Monoclinic La2Cu2ZnSn from first principles

This crystal was derived from La2Pd2ZnSn (Pc; itself made from LaNiGa by substitution) by replacing Pd by Cu.

The DFT code relaxed the cell in PBEsol, with the DFT code's soft PAW datasets, plane waves to 420 eV, Gaussian smearing of 0.1 eV. A copy was also relaxed with the machine-learned potential PET-OMat-S and r2SCAN.

Computing times, on virtual CPUs of a shared Intel Xeon (Granite Rapids) server
Method | k-points | One run
PBEsol | 6×5×4 | 2.8 min on 2 CPUs
r2SCAN | 6×5×4 | 3.3 min on 2 CPUs
PET-OMat-S | n/a | under 1 s on 1 CPU
One run is the wall time to compute the 12-atom cell from scratch, at fixed geometry with those k-points, plus any analysis of its bands, orbitals and charges, which differs between methods.

The cell's proportions changed by 32% as it relaxed. The density of states is a broadened average over interpolated bands, and can be 20% or more from the value at the Fermi level itself.

The crystal is monoclinic (Pc). Its primitive cell in POSCAR format:
La2Cu2ZnSn
1.0
2.8214 0 5.5325
0 6.4484 0
-7.8699 0 -0.9436
Zn Cu Sn La
2 4 2 4
Direct
0.2635 0.6098 0.4307
0.2635 0.3902 0.9307
0.8659 0.812 0.318
0.1536 0.3331 0.183
0.1536 0.6669 0.683
0.8659 0.188 0.818
0.7287 0.1178 0.0692
0.7287 0.8822 0.5692
0.7198 0.6065 0.9232
0.2686 0.1165 0.5758
0.2686 0.8835 0.0758
0.7198 0.3935 0.4232

At 0 K, PET-OMat-S finds no imaginary vibration in a supercell of 48 atoms.

Method | Formation energy (eV/atom) | Volume per atom (Å³) | Bulk modulus (GPa) | Density of states within 0.4 eV of E_F (states/eV per atom)
PBEsol | −0.370 | 21.97 | n/a | 0.74
PET-OMat-S | −0.390 | 23.16 | 51 | n/a
r2SCAN | −0.412 | 23.11 | n/a | 0.71

It has no band gap in PBEsol, and the states at the Fermi level are mainly La d.